Relaxed structures: In3GaTe2Se2

A uniaxial stress strained In3GaTe2Se2 along [1-100]. Positive strain is tensile. The atoms and the rest of the lattice relaxed, so that the only stress is the imposed one.

In3GaTe2Se2 (P3m1), relaxed in r2SCAN+D3(BJ) (VASP):
{"group": "P3m1", "cell": {"a": 4.107, "c": 34.38}, "sites": [["Ga", "1a", 0, 0, 0.4129], ["Ga", "1a", 0, 0, 0.8435], ["In", "1a", 0, 0, 0.3372], ["In", "1a", 0, 0, 0.9195], ["In", "1c", "2/3", "1/3", 0.081], ["In", "1c", "2/3", "1/3", 0.1622], ["In", "1c", "2/3", "1/3", 0.5814], ["In", "1c", "2/3", "1/3", 0.6623], ["Se", "1a", 0, 0, 0.0457], ["Se", "1a", 0, 0, 0.1977], ["Se", "1a", 0, 0, 0.546], ["Se", "1c", "2/3", "1/3", 0.9546], ["Te", "1a", 0, 0, 0.7057], ["Te", "1c", "2/3", "1/3", 0.294], ["Te", "1c", "2/3", "1/3", 0.4492], ["Te", "1c", "2/3", "1/3", 0.8071]]}

In3GaTe2Se2 (P3m1), relaxed in PBE+D3(BJ) (GPAW):
{"group": "P3m1", "cell": {"a": 4.105, "c": 33.76}, "sites": [["Ga", "1a", 0, 0, 0.4137], ["Ga", "1a", 0, 0, 0.8417], ["In", "1a", 0, 0, 0.3366], ["In", "1a", 0, 0, 0.9192], ["In", "1c", "2/3", "1/3", 0.0808], ["In", "1c", "2/3", "1/3", 0.1634], ["In", "1c", "2/3", "1/3", 0.5812], ["In", "1c", "2/3", "1/3", 0.6634], ["Se", "1a", 0, 0, 0.0441], ["Se", "1a", 0, 0, 0.2003], ["Se", "1a", 0, 0, 0.5443], ["Se", "1c", "2/3", "1/3", 0.9558], ["Te", "1a", 0, 0, 0.7081], ["Te", "1c", "2/3", "1/3", 0.2921], ["Te", "1c", "2/3", "1/3", 0.4515], ["Te", "1c", "2/3", "1/3", 0.8039]]}

In3GaTe2Se2 (P3m1), -2% uniaxial strain along [1-100], relaxed in r2SCAN+D3(BJ) (VASP):
{"group": "Cm", "cell": {"a": 6.972, "b": 4.131, "c": 34.536, "beta": 90.02}, "sites": [["Ga", "2a", 0.4977, 0.5, 0.1565], ["Ga", "2a", 0.4979, 0.5, 0.5874], ["In", "2a", 0.1674, 0.5, 0.3378], ["In", "2a", 0.1689, 0.5, 0.8379], ["In", "2a", 0.169, 0.5, 0.9187], ["In", "2a", 0.1691, 0.5, 0.4182], ["In", "2a", 0.4971, 0.5, 0.0809], ["In", "2a", 0.4991, 0.5, 0.6626], ["Se", "2a", 0.0053, 0, 0.8021], ["Se", "2a", 0.0056, 0, 0.9543], ["Se", "2a", 0.0056, 0, 0.454], ["Se", "2a", 0.1605, 0.5, 0.0454], ["Te", "2a", 0.0045, 0, 0.2942], ["Te", "2a", 0.1618, 0.5, 0.193], ["Te", "2a", 0.1619, 0.5, 0.5509], ["Te", "2a", 0.162, 0.5, 0.7061]]}

In3GaTe2Se2 (P3m1), -2% uniaxial strain along [1-100], relaxed in PBE+D3(BJ) (GPAW):
{"group": "Cm", "cell": {"a": 6.967, "b": 4.129, "c": 33.898, "beta": 90.01}, "sites": [["Ga", "2a", 0.4982, 0.5, 0.5864], ["Ga", "2a", 0.4989, 0.5, 0.1582], ["In", "2a", 0.1669, 0.5, 0.3367], ["In", "2a", 0.1682, 0.5, 0.8367], ["In", "2a", 0.1684, 0.5, 0.919], ["In", "2a", 0.1691, 0.5, 0.4186], ["In", "2a", 0.4977, 0.5, 0.0811], ["In", "2a", 0.4989, 0.5, 0.6632], ["Se", "2a", 0.0049, 0, 0.7995], ["Se", "2a", 0.0052, 0, 0.956], ["Se", "2a", 0.0057, 0, 0.4558], ["Se", "2a", 0.161, 0.5, 0.0442], ["Te", "2a", 0.0044, 0, 0.2917], ["Te", "2a", 0.1615, 0.5, 0.7081], ["Te", "2a", 0.1619, 0.5, 0.5485], ["Te", "2a", 0.1626, 0.5, 0.1963]]}

In3GaTe2Se2 (P3m1), -1% uniaxial strain along [1-100], relaxed in r2SCAN+D3(BJ) (VASP):
{"group": "Cm", "cell": {"a": 7.043, "b": 4.119, "c": 34.465, "beta": 90.01}, "sites": [["Ga", "2a", 0.4983, 0.5, 0.5872], ["Ga", "2a", 0.4983, 0.5, 0.1565], ["In", "2a", 0.1675, 0.5, 0.3378], ["In", "2a", 0.1681, 0.5, 0.4184], ["In", "2a", 0.1682, 0.5, 0.8378], ["In", "2a", 0.1682, 0.5, 0.9188], ["In", "2a", 0.4985, 0.5, 0.0807], ["In", "2a", 0.4993, 0.5, 0.6627], ["Se", "2a", 0.0029, 0, 0.454], ["Se", "2a", 0.003, 0, 0.8022], ["Se", "2a", 0.0031, 0, 0.9543], ["Se", "2a", 0.1636, 0.5, 0.0454], ["Te", "2a", 0.0027, 0, 0.2943], ["Te", "2a", 0.1637, 0.5, 0.5508], ["Te", "2a", 0.1638, 0.5, 0.1929], ["Te", "2a", 0.1641, 0.5, 0.706]]}

In3GaTe2Se2 (P3m1), -1% uniaxial strain along [1-100], relaxed in PBE+D3(BJ) (GPAW):
{"group": "Cm", "cell": {"a": 7.038, "b": 4.116, "c": 33.837, "beta": 90.0}, "sites": [["Ga", "2a", 0, 0, 0.1583], ["Ga", "2a", 0.4997, 0.5, 0.5863], ["In", "2a", 0.0001, 0, 0.6633], ["In", "2a", 0.1664, 0.5, 0.3367], ["In", "2a", 0.1668, 0.5, 0.8367], ["In", "2a", 0.1668, 0.5, 0.9191], ["In", "2a", 0.1671, 0.5, 0.4187], ["In", "2a", 0.4995, 0.5, 0.0809], ["Se", "2a", 0.0017, 0, 0.7996], ["Se", "2a", 0.0018, 0, 0.956], ["Se", "2a", 0.002, 0, 0.4558], ["Se", "2a", 0.1646, 0.5, 0.0442], ["Te", "2a", 0.0017, 0, 0.2918], ["Te", "2a", 0.1648, 0.5, 0.7079], ["Te", "2a", 0.165, 0.5, 0.5485], ["Te", "2a", 0.1653, 0.5, 0.1962]]}

In3GaTe2Se2 (P3m1), +1% uniaxial strain along [1-100], relaxed in r2SCAN+D3(BJ) (VASP):
{"group": "Cm", "cell": {"a": 7.185, "b": 4.096, "c": 34.298, "beta": 90.01}, "sites": [["Ga", "2a", 0.4988, 0.5, 0.8434], ["Ga", "2a", 0.499, 0.5, 0.413], ["In", "2a", 0.3336, 0, 0.6624], ["In", "2a", 0.3344, 0, 0.0809], ["In", "2a", 0.3344, 0, 0.1623], ["In", "2a", 0.3349, 0, 0.5813], ["In", "2a", 0.4986, 0.5, 0.9197], ["In", "2a", 0.4995, 0.5, 0.3371], ["Se", "2a", 0.0024, 0, 0.0457], ["Se", "2a", 0.0025, 0, 0.1976], ["Se", "2a", 0.0028, 0, 0.546], ["Se", "2a", 0.3305, 0, 0.9546], ["Te", "2a", 0.0021, 0, 0.7056], ["Te", "2a", 0.331, 0, 0.8072], ["Te", "2a", 0.331, 0, 0.294], ["Te", "2a", 0.3312, 0, 0.4492]]}

In3GaTe2Se2 (P3m1), +1% uniaxial strain along [1-100], relaxed in PBE+D3(BJ) (GPAW):
{"group": "Cm", "cell": {"a": 7.181, "b": 4.095, "c": 33.679, "beta": 90.0}, "sites": [["Ga", "2a", 0.4997, 0.5, 0.5862], ["Ga", "2a", 0.5, 0.5, 0.1583], ["In", "2a", 0.0001, 0, 0.6635], ["In", "2a", 0.333, 0, 0.3365], ["In", "2a", 0.3335, 0, 0.8365], ["In", "2a", 0.3335, 0, 0.9194], ["In", "2a", 0.3338, 0, 0.419], ["In", "2a", 0.4995, 0.5, 0.0806], ["Se", "2a", 0.0016, 0, 0.7998], ["Se", "2a", 0.0017, 0, 0.9559], ["Se", "2a", 0.0019, 0, 0.4556], ["Se", "2a", 0.3313, 0, 0.0442], ["Te", "2a", 0.0015, 0, 0.2919], ["Te", "2a", 0.3316, 0, 0.7079], ["Te", "2a", 0.3317, 0, 0.5485], ["Te", "2a", 0.332, 0, 0.196]]}

In3GaTe2Se2 (P3m1), +2% uniaxial strain along [1-100], relaxed in r2SCAN+D3(BJ) (VASP):
{"group": "Cm", "cell": {"a": 7.256, "b": 4.088, "c": 34.197, "beta": 90.01}, "sites": [["Ga", "2a", 0.4987, 0.5, 0.1565], ["Ga", "2a", 0.4992, 0.5, 0.5869], ["In", "2a", 0.3335, 0, 0.3375], ["In", "2a", 0.3344, 0, 0.8376], ["In", "2a", 0.3344, 0, 0.9193], ["In", "2a", 0.3354, 0, 0.4189], ["In", "2a", 0.4977, 0.5, 0.08], ["In", "2a", 0.4997, 0.5, 0.6631], ["Se", "2a", 0.0037, 0, 0.8025], ["Se", "2a", 0.0038, 0, 0.9543], ["Se", "2a", 0.0047, 0, 0.454], ["Se", "2a", 0.3284, 0, 0.0453], ["Te", "2a", 0.0035, 0, 0.2944], ["Te", "2a", 0.3296, 0, 0.706], ["Te", "2a", 0.3298, 0, 0.1927], ["Te", "2a", 0.3303, 0, 0.5509]]}

In3GaTe2Se2 (P3m1), +2% uniaxial strain along [1-100], relaxed in PBE+D3(BJ) (GPAW):
{"group": "Cm", "cell": {"a": 7.252, "b": 4.086, "c": 33.59, "beta": 90.01}, "sites": [["Ga", "2a", 0.4983, 0.5, 0.5861], ["Ga", "2a", 0.499, 0.5, 0.1583], ["In", "2a", 0.3336, 0, 0.3364], ["In", "2a", 0.3347, 0, 0.8364], ["In", "2a", 0.3349, 0, 0.9196], ["In", "2a", 0.3354, 0, 0.4192], ["In", "2a", 0.498, 0.5, 0.0803], ["In", "2a", 0.4992, 0.5, 0.6638], ["Se", "2a", 0.004, 0, 0.7999], ["Se", "2a", 0.0043, 0, 0.9559], ["Se", "2a", 0.0048, 0, 0.4557], ["Se", "2a", 0.3285, 0, 0.0441], ["Te", "2a", 0.0037, 0, 0.292], ["Te", "2a", 0.3291, 0, 0.7079], ["Te", "2a", 0.3293, 0, 0.5486], ["Te", "2a", 0.33, 0, 0.1959]]}

In3GaTe2Se2 (P3m1), +2% uniaxial strain along [1-100], other dimensions held, relaxed in r2SCAN+D3(BJ) (VASP):
{"group": "Cm", "cell": {"a": 7.256, "b": 4.107, "c": 34.379, "beta": 90.0}, "sites": [["Ga", "2a", 0.4977, 0.5, 0.5872], ["Ga", "2a", 0.4987, 0.5, 0.1564], ["In", "2a", 0.3343, 0, 0.3376], ["In", "2a", 0.3349, 0, 0.8377], ["In", "2a", 0.3349, 0, 0.9191], ["In", "2a", 0.3359, 0, 0.4187], ["In", "2a", 0.4979, 0.5, 0.0802], ["In", "2a", 0.4986, 0.5, 0.6631], ["Se", "2a", 0.0037, 0, 0.8028], ["Se", "2a", 0.0037, 0, 0.9538], ["Se", "2a", 0.0045, 0, 0.4535], ["Se", "2a", 0.3291, 0, 0.0457], ["Te", "2a", 0.0037, 0, 0.2949], ["Te", "2a", 0.3292, 0, 0.7057], ["Te", "2a", 0.3294, 0, 0.5514], ["Te", "2a", 0.3303, 0, 0.1923]]}

In3GaTe2Se2 (P3m1), +2% uniaxial strain along [1-100], other dimensions held, relaxed in PBE+D3(BJ) (GPAW):
{"group": "Cm", "cell": {"a": 7.252, "b": 4.105, "c": 33.76, "beta": 90.0}, "sites": [["Ga", "2a", 0.4987, 0.5, 0.5863], ["Ga", "2a", 0.4993, 0.5, 0.1582], ["In", "2a", 0.3336, 0, 0.3365], ["In", "2a", 0.3343, 0, 0.8366], ["In", "2a", 0.3344, 0, 0.9194], ["In", "2a", 0.3348, 0, 0.419], ["In", "2a", 0.4985, 0.5, 0.0804], ["In", "2a", 0.4995, 0.5, 0.6636], ["Se", "2a", 0.0031, 0, 0.8003], ["Se", "2a", 0.0033, 0, 0.9555], ["Se", "2a", 0.0036, 0, 0.4552], ["Se", "2a", 0.3296, 0, 0.0446], ["Te", "2a", 0.003, 0, 0.2924], ["Te", "2a", 0.3301, 0, 0.7075], ["Te", "2a", 0.3302, 0, 0.549], ["Te", "2a", 0.3307, 0, 0.1955]]}
